Relaxed structures: TaRu3Ni3Al5

In TaRu3Ni3Al5, one Ru atom in 12 (next to 8 Al, 1 Ni and 5 Ru) was replaced by Mn, Fe or Ag. All runs used one cell of 48 atoms, in which the atoms and the lattice relaxed.

TaRu3Ni3Al5 (P4mm), relaxed in PBEsol:
{"group": "P4mm", "cell": {"a": 3.003, "c": 17.254}, "sites": [["Al", "1a", 0, 0, 0.1763], ["Al", "1a", 0, 0, 0.3396], ["Al", "1a", 0, 0, 0.4989], ["Al", "1a", 0, 0, 0.6585], ["Al", "1a", 0, 0, 0.8219], ["Ni", "1b", 0.5, 0.5, 0.0938], ["Ni", "1b", 0.5, 0.5, 0.4223], ["Ni", "1b", 0.5, 0.5, 0.5751], ["Ru", "1b", 0.5, 0.5, 0.2584], ["Ru", "1b", 0.5, 0.5, 0.7393], ["Ru", "1b", 0.5, 0.5, 0.9136], ["Ta", "1a", 0, 0, 0.0024]]}

Mn substituting for Ru (next to 8 Al, 1 Ni and 5 Ru) in TaRu3Ni3Al5 (P4mm), 1 in 12, spin-polarized, relaxed in PBEsol:
{"group": "I4mm", "cell": {"a": 5.969, "c": 34.822}, "sites": [["Al", "8c", 0.2462, 0.2462, 0.8387], ["Al", "8c", 0.2465, 0.2465, 0.9218], ["Al", "8c", 0.2492, 0.2492, 0.5006], ["Al", "8c", 0.2495, 0.2495, 0.6615], ["Al", "8c", 0.2499, 0.2499, 0.5798], ["Mn", "2a", 0, 0, 0.3809], ["Ni", "2a", 0, 0, 0.0388], ["Ni", "2a", 0, 0, 0.2013], ["Ni", "2a", 0, 0, 0.4609], ["Ni", "2a", 0, 0, 0.5386], ["Ni", "2a", 0, 0, 0.7029], ["Ni", "2a", 0, 0, 0.9631], ["Ni", "4b", 0, 0.5, 0.0386], ["Ni", "4b", 0, 0.5, 0.202], ["Ni", "4b", 0, 0.5, 0.4626], ["Ru", "2a", 0, 0, 0.1202], ["Ru", "2a", 0, 0, 0.2963], ["Ru", "2a", 0, 0, 0.6204], ["Ru", "2a", 0, 0, 0.793], ["Ru", "2a", 0, 0, 0.8808], ["Ru", "4b", 0, 0.5, 0.1202], ["Ru", "4b", 0, 0.5, 0.2941], ["Ru", "4b", 0, 0.5, 0.381], ["Ta", "8c", 0.2477, 0.2477, 0.249]]}

Fe substituting for Ru (next to 8 Al, 1 Ni and 5 Ru) in TaRu3Ni3Al5 (P4mm), 1 in 12, relaxed in PBEsol:
{"group": "I4mm", "cell": {"a": 5.976, "c": 34.628}, "sites": [["Al", "8c", 0.2459, 0.2459, 0.4204], ["Al", "8c", 0.2469, 0.2469, 0.3398], ["Al", "8c", 0.2496, 0.2496, 0.0002], ["Al", "8c", 0.2499, 0.2499, 0.1618], ["Al", "8c", 0.2499, 0.2499, 0.0799], ["Fe", "2a", 0, 0, 0.3805], ["Ni", "2a", 0, 0, 0.0386], ["Ni", "2a", 0, 0, 0.2028], ["Ni", "2a", 0, 0, 0.4619], ["Ni", "2a", 0, 0, 0.5385], ["Ni", "2a", 0, 0, 0.7025], ["Ni", "2a", 0, 0, 0.962], ["Ni", "4b", 0, 0.5, 0.0385], ["Ni", "4b", 0, 0.5, 0.2026], ["Ni", "4b", 0, 0.5, 0.4622], ["Ru", "2a", 0, 0, 0.1205], ["Ru", "2a", 0, 0, 0.2943], ["Ru", "2a", 0, 0, 0.6204], ["Ru", "2a", 0, 0, 0.7943], ["Ru", "2a", 0, 0, 0.8808], ["Ru", "4b", 0, 0.5, 0.1205], ["Ru", "4b", 0, 0.5, 0.2942], ["Ru", "4b", 0, 0.5, 0.3807], ["Ta", "8c", 0.2496, 0.2496, 0.7493]]}

Ag substituting for Ru (next to 8 Al, 1 Ni and 5 Ru) in TaRu3Ni3Al5 (P4mm), 1 in 12, relaxed in PBEsol:
{"group": "I4mm", "cell": {"a": 5.986, "c": 34.867}, "sites": [["Ag", "2a", 0, 0, 0.381], ["Al", "8c", 0.2404, 0.2404, 0.9229], ["Al", "8c", 0.2407, 0.2407, 0.8375], ["Al", "8c", 0.2483, 0.2483, 0.5011], ["Al", "8c", 0.2492, 0.2492, 0.6614], ["Al", "8c", 0.25, 0.25, 0.5801], ["Ni", "2a", 0, 0, 0.0389], ["Ni", "2a", 0, 0, 0.2005], ["Ni", "2a", 0, 0, 0.4618], ["Ni", "2a", 0, 0, 0.5394], ["Ni", "2a", 0, 0, 0.7033], ["Ni", "2a", 0, 0, 0.9642], ["Ni", "4b", 0, 0.5, 0.0389], ["Ni", "4b", 0, 0.5, 0.2019], ["Ni", "4b", 0, 0.5, 0.4627], ["Ru", "2a", 0, 0, 0.1202], ["Ru", "2a", 0, 0, 0.2964], ["Ru", "2a", 0, 0, 0.6207], ["Ru", "2a", 0, 0, 0.7912], ["Ru", "2a", 0, 0, 0.8805], ["Ru", "4b", 0, 0.5, 0.1203], ["Ru", "4b", 0, 0.5, 0.2936], ["Ru", "4b", 0, 0.5, 0.381], ["Ta", "8c", 0.246, 0.246, 0.2483]]}
